Relaxed structures: LaYPt2

In LaYPt2, one La atom in 6 was replaced by Ca, Zr or Nd. All runs used one cell of 24 atoms, in which the atoms and the lattice relaxed.

LaYPt2 (Amm2), relaxed in GAM (VASP):
{"group": "Amm2", "cell": {"a": 4.771, "b": 3.785, "c": 11.0}, "sites": [["La", "2a", 0, 0, 0.9983], ["Pt", "2a", 0, 0, 0.2695], ["Pt", "2b", 0.5, 0, 0.4506], ["Y", "2b", 0.5, 0, 0.7295]]}

LaYPt2 (Amm2), relaxed in HSE06 (our DFT code):
{"group": "Amm2", "cell": {"a": 4.585, "b": 3.847, "c": 10.747}, "sites": [["La", "2a", 0, 0, 0.0003], ["Pt", "2a", 0, 0, 0.2735], ["Pt", "2b", 0.5, 0, 0.4473], ["Y", "2b", 0.5, 0, 0.7268]]}

Ca substituting for La in LaYPt2 (Amm2), 1 in 6, relaxed in r2SCAN (our DFT code):
{"group": "Imm2", "cell": {"a": 9.0, "b": 11.584, "c": 10.8}, "sites": [["Ca", "2a", 0, 0, 0.0003], ["La", "2b", 0, 0.5, 0.5006], ["La", "4d", 0, 0.1679, 0.502], ["La", "4d", 0, 0.3331, 0.0003], ["Pt", "2a", 0, 0, 0.2749], ["Pt", "2b", 0, 0.5, 0.7715], ["Pt", "4c", 0.2494, 0, 0.4508], ["Pt", "4d", 0, 0.171, 0.7735], ["Pt", "4d", 0, 0.3354, 0.2707], ["Pt", "8e", 0.2495, 0.3331, 0.4471], ["Y", "4c", 0.2452, 0, 0.7296], ["Y", "8e", 0.2457, 0.1646, 0.2245]]}

Ca substituting for La in LaYPt2 (Amm2), 1 in 6, relaxed in PBEsol (our DFT code):
{"group": "Imm2", "cell": {"a": 8.942, "b": 11.41, "c": 10.677}, "sites": [["Ca", "2a", 0, 0, 0.0007], ["La", "2b", 0, 0.5, 0.5008], ["La", "4d", 0, 0.1681, 0.5019], ["La", "4d", 0, 0.3332, 0.0008], ["Pt", "2a", 0, 0, 0.2764], ["Pt", "2b", 0, 0.5, 0.7726], ["Pt", "4c", 0.2496, 0, 0.4501], ["Pt", "4d", 0, 0.1722, 0.774], ["Pt", "4d", 0, 0.3363, 0.2716], ["Pt", "8e", 0.2493, 0.333, 0.4463], ["Y", "4c", 0.2444, 0, 0.729], ["Y", "8e", 0.2457, 0.1648, 0.2242]]}

Ca substituting for La in LaYPt2 (Amm2), 1 in 6, relaxed in GAM (VASP):
{"group": "Imm2", "cell": {"a": 9.498, "b": 11.328, "c": 10.984}, "sites": [["Ca", "2a", 0, 0, 0.9963], ["La", "2b", 0, 0.5, 0.4996], ["La", "4d", 0, 0.1679, 0.4984], ["La", "4d", 0, 0.3327, 0.9986], ["Pt", "2a", 0, 0, 0.2703], ["Pt", "2b", 0, 0.5, 0.7701], ["Pt", "4c", 0.2499, 0, 0.4512], ["Pt", "4d", 0, 0.1727, 0.7692], ["Pt", "4d", 0, 0.3385, 0.2693], ["Pt", "8e", 0.2496, 0.1658, 0.9503], ["Y", "4c", 0.2445, 0, 0.7312], ["Y", "8e", 0.2458, 0.1657, 0.2285]]}

Ca substituting for La in LaYPt2 (Amm2), 1 in 6, relaxed in r2SCAN+D3(BJ)-ATM (our DFT code):
{"group": "Imm2", "cell": {"a": 8.986, "b": 11.517, "c": 10.757}, "sites": [["Ca", "2a", 0, 0, 0.0002], ["La", "2b", 0, 0.5, 0.5009], ["La", "4d", 0, 0.168, 0.502], ["La", "4d", 0, 0.3331, 0.0004], ["Pt", "2a", 0, 0, 0.2743], ["Pt", "2b", 0, 0.5, 0.7716], ["Pt", "4c", 0.2493, 0, 0.4509], ["Pt", "4d", 0, 0.1711, 0.7733], ["Pt", "4d", 0, 0.3358, 0.2706], ["Pt", "8e", 0.2497, 0.3333, 0.4474], ["Y", "4c", 0.245, 0, 0.7294], ["Y", "8e", 0.2455, 0.1647, 0.2244]]}

Ca substituting for La in LaYPt2 (Amm2), 1 in 6, relaxed in HSE06 (our DFT code):
{"group": "Imm2", "cell": {"a": 9.128, "b": 11.511, "c": 10.735}, "sites": [["Ca", "2a", 0, 0, 0], ["La", "2b", 0, 0.5, 0.5006], ["La", "4d", 0, 0.1678, 0.5017], ["La", "4d", 0, 0.3334, 0.9999], ["Pt", "2a", 0, 0, 0.2766], ["Pt", "2b", 0, 0.5, 0.7731], ["Pt", "4c", 0.2498, 0, 0.4492], ["Pt", "4d", 0, 0.1722, 0.7745], ["Pt", "4d", 0, 0.3365, 0.2723], ["Pt", "8e", 0.2493, 0.3329, 0.4454], ["Y", "4c", 0.2451, 0, 0.7298], ["Y", "8e", 0.2455, 0.1648, 0.2252]]}

Zr substituting for La in LaYPt2 (Amm2), 1 in 6, relaxed in r2SCAN (our DFT code):
{"group": "Imm2", "cell": {"a": 9.023, "b": 11.485, "c": 10.721}, "sites": [["La", "2b", 0, 0.5, 0.5043], ["La", "4d", 0, 0.1686, 0.4997], ["La", "4d", 0, 0.3307, 0.0004], ["Pt", "2a", 0, 0, 0.253], ["Pt", "2b", 0, 0.5, 0.7755], ["Pt", "4c", 0.245, 0, 0.4474], ["Pt", "4d", 0, 0.1638, 0.7748], ["Pt", "4d", 0, 0.3357, 0.2761], ["Pt", "8e", 0.2391, 0.1552, 0.9516], ["Y", "4c", 0.2456, 0, 0.7271], ["Y", "8e", 0.245, 0.1651, 0.2247], ["Zr", "2a", 0, 0, 0.9986]]}

Zr substituting for La in LaYPt2 (Amm2), 1 in 6, relaxed in PBEsol (our DFT code):
{"group": "Imm2", "cell": {"a": 8.969, "b": 11.312, "c": 10.595}, "sites": [["La", "2b", 0, 0.5, 0.5051], ["La", "4d", 0, 0.1688, 0.5001], ["La", "4d", 0, 0.3307, 0.0008], ["Pt", "2a", 0, 0, 0.255], ["Pt", "2b", 0, 0.5, 0.7765], ["Pt", "4c", 0.245, 0, 0.4466], ["Pt", "4d", 0, 0.1638, 0.7755], ["Pt", "4d", 0, 0.3363, 0.2769], ["Pt", "8e", 0.2401, 0.1553, 0.9508], ["Y", "4c", 0.2461, 0, 0.7258], ["Y", "8e", 0.2451, 0.1655, 0.2246], ["Zr", "2a", 0, 0, 0.998]]}

Zr substituting for La in LaYPt2 (Amm2), 1 in 6, relaxed in GAM (VASP) (doubtful: it relaxed to a cell whose proportions differ from the given one's by over 8%):
{"group": "Imm2", "cell": {"a": 9.51, "b": 11.203, "c": 10.892}, "sites": [["La", "2b", 0, 0.5, 0.4967], ["La", "4d", 0, 0.1686, 0.5025], ["La", "4d", 0, 0.3299, 0.0002], ["Pt", "2a", 0, 0, 0.7483], ["Pt", "2b", 0, 0.5, 0.2281], ["Pt", "4c", 0.2459, 0, 0.5501], ["Pt", "4d", 0, 0.1637, 0.2258], ["Pt", "4d", 0, 0.3378, 0.7264], ["Pt", "8e", 0.2397, 0.1552, 0.0475], ["Y", "4c", 0.2447, 0, 0.2701], ["Y", "8e", 0.2452, 0.1658, 0.7731], ["Zr", "2a", 0, 0, 0.0072]]}

Zr substituting for La in LaYPt2 (Amm2), 1 in 6, relaxed in r2SCAN+D3(BJ)-ATM (our DFT code):
{"group": "Imm2", "cell": {"a": 9.005, "b": 11.428, "c": 10.678}, "sites": [["La", "2b", 0, 0.5, 0.5047], ["La", "4d", 0, 0.1689, 0.4998], ["La", "4d", 0, 0.3308, 0.0006], ["Pt", "2a", 0, 0, 0.2533], ["Pt", "2b", 0, 0.5, 0.7754], ["Pt", "4c", 0.2449, 0, 0.4475], ["Pt", "4d", 0, 0.1643, 0.7745], ["Pt", "4d", 0, 0.3362, 0.2759], ["Pt", "8e", 0.2393, 0.1554, 0.9516], ["Y", "4c", 0.2454, 0, 0.7267], ["Y", "8e", 0.2449, 0.1653, 0.2248], ["Zr", "2a", 0, 0, 0.9986]]}

Zr substituting for La in LaYPt2 (Amm2), 1 in 6, relaxed in HSE06 (our DFT code):
{"group": "Imm2", "cell": {"a": 9.127, "b": 11.428, "c": 10.65}, "sites": [["La", "2b", 0, 0.5, 0.4951], ["La", "4d", 0, 0.1679, 0.5001], ["La", "4d", 0, 0.3298, 0], ["Pt", "2a", 0, 0, 0.7464], ["Pt", "2b", 0, 0.5, 0.2227], ["Pt", "4c", 0.2455, 0, 0.5542], ["Pt", "4d", 0, 0.1625, 0.2235], ["Pt", "4d", 0, 0.3356, 0.722], ["Pt", "8e", 0.2396, 0.1546, 0.0499], ["Y", "4c", 0.2465, 0, 0.2731], ["Y", "8e", 0.2447, 0.1651, 0.775], ["Zr", "2a", 0, 0, 0.0031]]}
